LaNiHgSi (Cmmm)

LaNiHgSi was built from LaNiZnSi (Cmmm; itself made from LaNiGa2 by substitution) by replacing Zn by Hg.

Method
PBE: plane-wave DFT, gave the structure
SevenNet-0: machine-learned potential, relaxed for itself
r2SCAN: meta-GGA DFT, relaxed for itself

Computing times, on virtual CPUs of a shared Intel Xeon (Granite Rapids) server
Method | k-points | One run
PBE | 9×9×9 | 2.8 min on 2 CPUs
r2SCAN | 9×9×9 | 3 min on 2 CPUs
SevenNet-0 | n/a | under 1 s on 1 CPU
One run is the wall time to compute the 8-atom cell from scratch, at fixed geometry with those k-points, plus any analysis of its bands, orbitals and charges, which differs between methods.

The density of states is a broadened average over interpolated bands, and can be 20% or more from the value at the Fermi level itself. The properties listed below are for a state with no moment on Ni.

Structure
data_LaNiHgSi
_symmetry_space_group_name_H-M 'Cmmm'
_symmetry_Int_Tables_number 65
_cell_length_a 4.247
_cell_length_b 17.823
_cell_length_c 4.407
_cell_angle_alpha 90
_cell_angle_beta 90
_cell_angle_gamma 90
loop_
_atom_site_label
_atom_site_fract_x
_atom_site_fract_y
_atom_site_fract_z
Si1 0 0.2868 0.5
Ni1 0 0.4121 0.5
Hg1 0 0.5 0
Hg2 0 0 0.5
La1 0 0.1527 0

Properties
Property | Method and value
Formation energy (eV/atom) | PBE gives −0.506, SevenNet-0 gives −0.512, r2SCAN gives −0.545
Volume per atom (Å³) | PBE gives 20.85, SevenNet-0 gives 20.95, r2SCAN gives 20.56
Bulk modulus (GPa) | SevenNet-0 gives 81
Density of states at E_F (states/eV per atom) | PBE gives 0.68, r2SCAN gives 0.60

It has no band gap in PBE.

Stability
At 0 K, SevenNet-0 finds no imaginary vibration in a supercell of 32 atoms.